Relaxed structures: RbKAuSb

In RbKAuSb, one Sb atom in 8 (10-fold site) was replaced by Si, Sn or Te. All runs used one cell of 32 atoms, in which the atoms and the lattice relaxed.

RbKAuSb (Amm2), relaxed in r2SCAN:
{"group": "Amm2", "cell": {"a": 6.778, "b": 10.764, "c": 7.92}, "sites": [["Au", "4c", 0.2546, 0, 0.3376], ["K", "4e", 0.5, 0.1676, 0.6615], ["Rb", "4d", 0, 0.1677, 0.0042], ["Sb", "2a", 0, 0, 0.5924], ["Sb", "2b", 0.5, 0, 0.0751]]}

RbKAuSb (Amm2), relaxed in PBEsol:
{"group": "Amm2", "cell": {"a": 6.601, "b": 10.66, "c": 7.902}, "sites": [["Au", "4c", 0.2544, 0, 0.3375], ["K", "4e", 0.5, 0.1691, 0.6647], ["Rb", "4d", 0, 0.1693, 0.0007], ["Sb", "2a", 0, 0, 0.5954], ["Sb", "2b", 0.5, 0, 0.0727]]}

RbKAuSb (Amm2), relaxed in r2SCAN+D3(BJ):
{"group": "Amm2", "cell": {"a": 6.63, "b": 10.614, "c": 7.911}, "sites": [["Au", "4c", 0.255, 0, 0.3375], ["K", "4e", 0.5, 0.1687, 0.6653], ["Rb", "4d", 0, 0.1688, 0.0007], ["Sb", "2a", 0, 0, 0.5957], ["Sb", "2b", 0.5, 0, 0.0713]]}

RbKAuSb (Amm2), relaxed in HSE12:
{"group": "Amm2", "cell": {"a": 6.765, "b": 10.836, "c": 7.97}, "sites": [["Au", "4c", 0.2532, 0, 0.3368], ["K", "4e", 0.5, 0.1687, 0.667], ["Rb", "4d", 0, 0.1691, 0.999], ["Sb", "2a", 0, 0, 0.5912], ["Sb", "2b", 0.5, 0, 0.0771]]}

RbKAuSb (Amm2), relaxed in HSE06:
{"group": "Amm2", "cell": {"a": 6.786, "b": 10.846, "c": 7.961}, "sites": [["Au", "4c", 0.2535, 0, 0.337], ["K", "4e", 0.5, 0.1688, 0.6662], ["Rb", "4d", 0, 0.1692, 0.9998], ["Sb", "2a", 0, 0, 0.5914], ["Sb", "2b", 0.5, 0, 0.0768]]}

Si substituting for Sb (10-fold site) in RbKAuSb (Amm2), 1 in 8, spin-polarized, relaxed in r2SCAN:
{"group": "Amm2", "cell": {"a": 10.7, "b": 13.561, "c": 15.788}, "sites": [["Au", "4d", 0, 0.1194, 0.087], ["Au", "4d", 0, 0.1213, 0.5836], ["Au", "4e", 0.5, 0.1189, 0.3301], ["Au", "4e", 0.5, 0.1251, 0.8299], ["K", "4c", 0.1646, 0, 0.4171], ["K", "4c", 0.1653, 0, 0.9214], ["K", "4c", 0.3281, 0, 0.1653], ["K", "4c", 0.3307, 0, 0.6698], ["Rb", "8f", 0.1662, 0.2486, 0.2489], ["Rb", "8f", 0.3325, 0.249, 0.4972], ["Sb", "2a", 0, 0, 0.7163], ["Sb", "2b", 0.5, 0, 0.4643], ["Sb", "2b", 0.5, 0, 0.9598], ["Sb", "4d", 0, 0.2492, 0.457], ["Sb", "4e", 0.5, 0.2466, 0.203], ["Si", "2a", 0, 0, 0.1988]]}

Si substituting for Sb (10-fold site) in RbKAuSb (Amm2), 1 in 8, spin-polarized, relaxed in PBEsol:
{"group": "Amm2", "cell": {"a": 10.598, "b": 13.218, "c": 15.745}, "sites": [["Au", "4d", 0, 0.1194, 0.5836], ["Au", "4d", 0, 0.1213, 0.0865], ["Au", "4e", 0.5, 0.1186, 0.33], ["Au", "4e", 0.5, 0.1244, 0.8303], ["K", "4c", 0.1663, 0, 0.4146], ["K", "4c", 0.1668, 0, 0.9206], ["K", "4c", 0.3272, 0, 0.1639], ["K", "4c", 0.3289, 0, 0.6684], ["Rb", "8f", 0.1674, 0.2481, 0.2501], ["Rb", "8f", 0.331, 0.2489, 0.499], ["Sb", "2a", 0, 0, 0.7188], ["Sb", "2b", 0.5, 0, 0.4656], ["Sb", "2b", 0.5, 0, 0.9618], ["Sb", "4d", 0, 0.2474, 0.4554], ["Sb", "4e", 0.5, 0.2472, 0.2019], ["Si", "2a", 0, 0, 0.1985]]}

Si substituting for Sb (10-fold site) in RbKAuSb (Amm2), 1 in 8, spin-polarized, relaxed in r2SCAN+D3(BJ):
{"group": "Amm2", "cell": {"a": 10.551, "b": 13.252, "c": 15.786}, "sites": [["Au", "4d", 0, 0.1208, 0.0874], ["Au", "4d", 0, 0.1212, 0.5837], ["Au", "4e", 0.5, 0.1186, 0.3302], ["Au", "4e", 0.5, 0.1252, 0.83], ["K", "4c", 0.1656, 0, 0.4145], ["K", "4c", 0.166, 0, 0.9199], ["K", "4c", 0.3265, 0, 0.1633], ["K", "4c", 0.3298, 0, 0.6682], ["Rb", "8f", 0.1673, 0.2482, 0.2508], ["Rb", "8f", 0.3315, 0.249, 0.4991], ["Sb", "2a", 0, 0, 0.7181], ["Sb", "2b", 0.5, 0, 0.4663], ["Sb", "2b", 0.5, 0, 0.9614], ["Sb", "4d", 0, 0.2487, 0.4548], ["Sb", "4e", 0.5, 0.2463, 0.2013], ["Si", "2a", 0, 0, 0.2002]]}

Si substituting for Sb (10-fold site) in RbKAuSb (Amm2), 1 in 8, spin-polarized, relaxed in HSE12:
{"group": "Amm2", "cell": {"a": 10.778, "b": 13.542, "c": 15.885}, "sites": [["Au", "4d", 0, 0.119, 0.0879], ["Au", "4d", 0, 0.1237, 0.5834], ["Au", "4e", 0.5, 0.1205, 0.3305], ["Au", "4e", 0.5, 0.1256, 0.8305], ["K", "4c", 0.1652, 0, 0.4154], ["K", "4c", 0.1665, 0, 0.9182], ["K", "4c", 0.3278, 0, 0.1626], ["K", "4c", 0.33, 0, 0.667], ["Rb", "8f", 0.1675, 0.249, 0.2513], ["Rb", "8f", 0.3311, 0.249, 0.4997], ["Sb", "2a", 0, 0, 0.7134], ["Sb", "2b", 0.5, 0, 0.4626], ["Sb", "2b", 0.5, 0, 0.9591], ["Sb", "4d", 0, 0.2483, 0.9574], ["Sb", "4e", 0.5, 0.2471, 0.2034], ["Si", "2a", 0, 0, 0.2005]]}

Si substituting for Sb (10-fold site) in RbKAuSb (Amm2), 1 in 8, spin-polarized, relaxed in HSE06:
{"group": "Amm2", "cell": {"a": 10.789, "b": 13.587, "c": 15.865}, "sites": [["Au", "4d", 0, 0.1188, 0.0878], ["Au", "4d", 0, 0.1233, 0.5833], ["Au", "4e", 0.5, 0.1203, 0.3304], ["Au", "4e", 0.5, 0.1254, 0.8304], ["K", "4c", 0.1653, 0, 0.4155], ["K", "4c", 0.1666, 0, 0.9187], ["K", "4c", 0.3278, 0, 0.163], ["K", "4c", 0.3298, 0, 0.6674], ["Rb", "8f", 0.1676, 0.249, 0.2509], ["Rb", "8f", 0.331, 0.249, 0.4994], ["Sb", "2a", 0, 0, 0.7137], ["Sb", "2b", 0.5, 0, 0.4628], ["Sb", "2b", 0.5, 0, 0.9592], ["Sb", "4d", 0, 0.2484, 0.9575], ["Sb", "4e", 0.5, 0.2471, 0.2034], ["Si", "2a", 0, 0, 0.2003]]}

Sn substituting for Sb (10-fold site) in RbKAuSb (Amm2), 1 in 8, spin-polarized, relaxed in r2SCAN:
{"group": "Amm2", "cell": {"a": 10.757, "b": 13.704, "c": 15.805}, "sites": [["Au", "4d", 0, 0.1167, 0.5848], ["Au", "4d", 0, 0.1327, 0.078], ["Au", "4e", 0.5, 0.1187, 0.3321], ["Au", "4e", 0.5, 0.1265, 0.83], ["K", "4c", 0.1643, 0, 0.9252], ["K", "4c", 0.1677, 0, 0.4183], ["K", "4c", 0.3305, 0, 0.6718], ["K", "4c", 0.3354, 0, 0.1671], ["Rb", "8f", 0.1668, 0.2488, 0.7477], ["Rb", "8f", 0.3318, 0.2489, 0.4971], ["Sb", "2a", 0, 0, 0.7202], ["Sb", "2b", 0.5, 0, 0.4657], ["Sb", "2b", 0.5, 0, 0.9577], ["Sb", "4d", 0, 0.2363, 0.4528], ["Sb", "4e", 0.5, 0.2447, 0.2044], ["Sn", "2a", 0, 0, 0.2002]]}

Sn substituting for Sb (10-fold site) in RbKAuSb (Amm2), 1 in 8, spin-polarized, relaxed in PBEsol:
{"group": "Amm2", "cell": {"a": 10.67, "b": 13.309, "c": 15.779}, "sites": [["Au", "4d", 0, 0.1192, 0.5844], ["Au", "4d", 0, 0.1383, 0.0795], ["Au", "4e", 0.5, 0.1192, 0.3324], ["Au", "4e", 0.5, 0.1265, 0.8309], ["K", "4c", 0.165, 0, 0.9246], ["K", "4c", 0.17, 0, 0.416], ["K", "4c", 0.3299, 0, 0.6704], ["K", "4c", 0.3348, 0, 0.1661], ["Rb", "8f", 0.169, 0.2491, 0.7493], ["Rb", "8f", 0.3298, 0.249, 0.4995], ["Sb", "2a", 0, 0, 0.719], ["Sb", "2b", 0.5, 0, 0.4669], ["Sb", "2b", 0.5, 0, 0.9601], ["Sb", "4d", 0, 0.2359, 0.4486], ["Sb", "4e", 0.5, 0.2455, 0.2031], ["Sn", "2a", 0, 0, 0.1991]]}

Sn substituting for Sb (10-fold site) in RbKAuSb (Amm2), 1 in 8, spin-polarized, relaxed in r2SCAN+D3(BJ):
{"group": "Amm2", "cell": {"a": 10.604, "b": 13.368, "c": 15.824}, "sites": [["Au", "4d", 0, 0.1191, 0.5839], ["Au", "4d", 0, 0.1319, 0.0803], ["Au", "4e", 0.5, 0.1184, 0.3319], ["Au", "4e", 0.5, 0.127, 0.8299], ["K", "4c", 0.1643, 0, 0.9228], ["K", "4c", 0.1686, 0, 0.417], ["K", "4c", 0.3306, 0, 0.67], ["K", "4c", 0.333, 0, 0.1643], ["Rb", "8f", 0.1683, 0.2485, 0.7498], ["Rb", "8f", 0.331, 0.2491, 0.499], ["Sb", "2a", 0, 0, 0.719], ["Sb", "2b", 0.5, 0, 0.4674], ["Sb", "2b", 0.5, 0, 0.959], ["Sb", "4d", 0, 0.2399, 0.4508], ["Sb", "4e", 0.5, 0.2443, 0.2023], ["Sn", "2a", 0, 0, 0.2052]]}

Sn substituting for Sb (10-fold site) in RbKAuSb (Amm2), 1 in 8, spin-polarized, relaxed in HSE12:
{"group": "Amm2", "cell": {"a": 10.83, "b": 13.636, "c": 15.948}, "sites": [["Au", "4d", 0, 0.1214, 0.5837], ["Au", "4d", 0, 0.1299, 0.0807], ["Au", "4e", 0.5, 0.1203, 0.3321], ["Au", "4e", 0.5, 0.1269, 0.8302], ["K", "4c", 0.1655, 0, 0.9202], ["K", "4c", 0.1675, 0, 0.418], ["K", "4c", 0.3305, 0, 0.6683], ["K", "4c", 0.3339, 0, 0.1636], ["Rb", "8f", 0.1686, 0.2483, 0.7508], ["Rb", "8f", 0.3306, 0.249, 0.4998], ["Sb", "2a", 0, 0, 0.7145], ["Sb", "2b", 0.5, 0, 0.4636], ["Sb", "2b", 0.5, 0, 0.9568], ["Sb", "4d", 0, 0.2427, 0.4534], ["Sb", "4e", 0.5, 0.2454, 0.2044], ["Sn", "2a", 0, 0, 0.2053]]}

Sn substituting for Sb (10-fold site) in RbKAuSb (Amm2), 1 in 8, spin-polarized, relaxed in HSE06:
{"group": "Amm2", "cell": {"a": 10.841, "b": 13.686, "c": 15.923}, "sites": [["Au", "4d", 0, 0.1206, 0.5839], ["Au", "4d", 0, 0.1302, 0.0802], ["Au", "4e", 0.5, 0.1199, 0.3321], ["Au", "4e", 0.5, 0.1269, 0.8301], ["K", "4c", 0.1656, 0, 0.9209], ["K", "4c", 0.1677, 0, 0.418], ["K", "4c", 0.3302, 0, 0.6688], ["K", "4c", 0.334, 0, 0.1641], ["Rb", "8f", 0.1686, 0.2485, 0.7503], ["Rb", "8f", 0.3304, 0.2489, 0.4995], ["Sb", "2a", 0, 0, 0.7154], ["Sb", "2b", 0.5, 0, 0.4641], ["Sb", "2b", 0.5, 0, 0.9567], ["Sb", "4d", 0, 0.2417, 0.4534], ["Sb", "4e", 0.5, 0.2451, 0.2045], ["Sn", "2a", 0, 0, 0.2046]]}

Te substituting for Sb (10-fold site) in RbKAuSb (Amm2), 1 in 8, relaxed in r2SCAN (doubtful):
{"group": "Amm2", "cell": {"a": 10.715, "b": 13.492, "c": 15.982}, "sites": [["Au", "4d", 0, 0.1015, 0.0677], ["Au", "4d", 0, 0.1128, 0.5834], ["Au", "4e", 0.5, 0.1165, 0.3313], ["Au", "4e", 0.5, 0.1272, 0.8283], ["K", "4c", 0.1713, 0, 0.4231], ["K", "4c", 0.1722, 0, 0.9107], ["K", "4c", 0.3239, 0, 0.1635], ["K", "4c", 0.3297, 0, 0.6689], ["Rb", "8f", 0.1652, 0.2475, 0.2493], ["Rb", "8f", 0.334, 0.2497, 0.9977], ["Sb", "2a", 0, 0, 0.7213], ["Sb", "2b", 0.5, 0, 0.4666], ["Sb", "2b", 0.5, 0, 0.956], ["Sb", "4d", 0, 0.2466, 0.4634], ["Sb", "4e", 0.5, 0.2424, 0.2037], ["Te", "2a", 0, 0, 0.2321]]}

Te substituting for Sb (10-fold site) in RbKAuSb (Amm2), 1 in 8, relaxed in PBEsol:
{"group": "Amm2", "cell": {"a": 10.635, "b": 13.205, "c": 15.835}, "sites": [["Au", "4d", 0, 0.1051, 0.0719], ["Au", "4d", 0, 0.1135, 0.5811], ["Au", "4e", 0.5, 0.1147, 0.3295], ["Au", "4e", 0.5, 0.1211, 0.8293], ["K", "4c", 0.1745, 0, 0.4207], ["K", "4c", 0.1746, 0, 0.9108], ["K", "4c", 0.3273, 0, 0.1639], ["K", "4c", 0.3295, 0, 0.6668], ["Rb", "8f", 0.1681, 0.2497, 0.2503], ["Rb", "8f", 0.3337, 0.2499, 0.4992], ["Sb", "2a", 0, 0, 0.7201], ["Sb", "2b", 0.5, 0, 0.4681], ["Sb", "2b", 0.5, 0, 0.9632], ["Sb", "4d", 0, 0.2493, 0.46], ["Sb", "4e", 0.5, 0.2465, 0.2043], ["Te", "2a", 0, 0, 0.2266]]}

Te substituting for Sb (10-fold site) in RbKAuSb (Amm2), 1 in 8, relaxed in r2SCAN+D3(BJ):
{"group": "Amm2", "cell": {"a": 10.572, "b": 13.246, "c": 15.911}, "sites": [["Au", "4d", 0, 0.1032, 0.0689], ["Au", "4d", 0, 0.1124, 0.5822], ["Au", "4e", 0.5, 0.1173, 0.3311], ["Au", "4e", 0.5, 0.1257, 0.8293], ["K", "4c", 0.1728, 0, 0.4207], ["K", "4c", 0.173, 0, 0.91], ["K", "4c", 0.3233, 0, 0.1623], ["K", "4c", 0.3289, 0, 0.667], ["Rb", "8f", 0.1663, 0.2484, 0.2507], ["Rb", "8f", 0.3329, 0.2499, 0.9994], ["Sb", "2a", 0, 0, 0.7221], ["Sb", "2b", 0.5, 0, 0.4676], ["Sb", "2b", 0.5, 0, 0.96], ["Sb", "4d", 0, 0.2466, 0.461], ["Sb", "4e", 0.5, 0.2442, 0.2024], ["Te", "2a", 0, 0, 0.2318]]}

Te substituting for Sb (10-fold site) in RbKAuSb (Amm2), 1 in 8, relaxed in HSE06:
{"group": "Amm2", "cell": {"a": 10.803, "b": 13.544, "c": 16.037}, "sites": [["Au", "4d", 0, 0.1028, 0.0689], ["Au", "4d", 0, 0.1151, 0.5833], ["Au", "4e", 0.5, 0.1185, 0.3321], ["Au", "4e", 0.5, 0.127, 0.8291], ["K", "4c", 0.1718, 0, 0.4214], ["K", "4c", 0.1726, 0, 0.9091], ["K", "4c", 0.3256, 0, 0.162], ["K", "4c", 0.3287, 0, 0.6665], ["Rb", "8f", 0.1668, 0.2486, 0.2513], ["Rb", "8f", 0.3321, 0.2496, 0], ["Sb", "2a", 0, 0, 0.7188], ["Sb", "2b", 0.5, 0, 0.4651], ["Sb", "2b", 0.5, 0, 0.9561], ["Sb", "4d", 0, 0.248, 0.463], ["Sb", "4e", 0.5, 0.2435, 0.2044], ["Te", "2a", 0, 0, 0.227]]}
